Crystal record: Co2Ag3Al2 (C2/m)

The starting structure is that of Al (Fm-3m), with 3/7 of the Al replaced by Ag and 2/7 of the Al replaced by Co in one ordered arrangement.

We optimised the atoms and lattice with plane-wave r2SCAN in VASP, keeping the symmetry. For comparison we relaxed it with PBEsol (VASP) and the machine-learned potential MACE-MPA-0.

Computing times, on virtual CPUs of a shared Intel Xeon server
Method | k-points | One run
r2SCAN (VASP) | 13×13×5 | not given
r2SCAN (GPAW) | 13×13×5 | 7.4 min on 8 CPUs
PBEsol (VASP) | 13×13×5 | not given
v2-sregTM (VASP) | 13×13×5 | not given
MACE-MPA-0 | n/a | under 1 s on 1 CPU
One run is the wall time to compute the 7-atom cell from scratch, at fixed geometry with those k-points, plus any analysis of its bands, orbitals and charges, which differs between methods.

The properties listed below are for a state with no moment on Co. The density of states is a broadened average over interpolated bands, and can be 20% or more from the value at the Fermi level itself.

The crystal is monoclinic (C2/m). Its primitive cell in extended XYZ format, in Å:
7
Lattice="-1.4241 -4.4846 -0.0019 1.4241 -4.4846 -0.0019 0 0.2149 7.8123" pbc="T T T"
Al 0 -7.54 7.252
Al 0 -1.214 0.557
Co 0 -3.838 1.291
Co 0 -4.916 6.517
Ag 0 0.107 3.906
Ag 0 -6.44 2.644
Ag 0 -2.314 5.165

At 0 K, MACE-MPA-0 finds no imaginary vibration in a supercell of 56 atoms. In r2SCAN it is unstable against its elements.

Formation energy (eV/atom): r2SCAN gives 0.054, PBEsol gives −0.034, MACE-MPA-0 gives −0.034
Volume per atom (Å³): r2SCAN gives 14.25, PBEsol gives 13.96, MACE-MPA-0 gives 14.69
Bulk modulus (GPa): MACE-MPA-0 gives 105
Density of states at E_F (states/eV per atom): r2SCAN gives 0.54, PBEsol gives 0.64

It has no band gap in r2SCAN, and the states at the Fermi level are mainly Co d.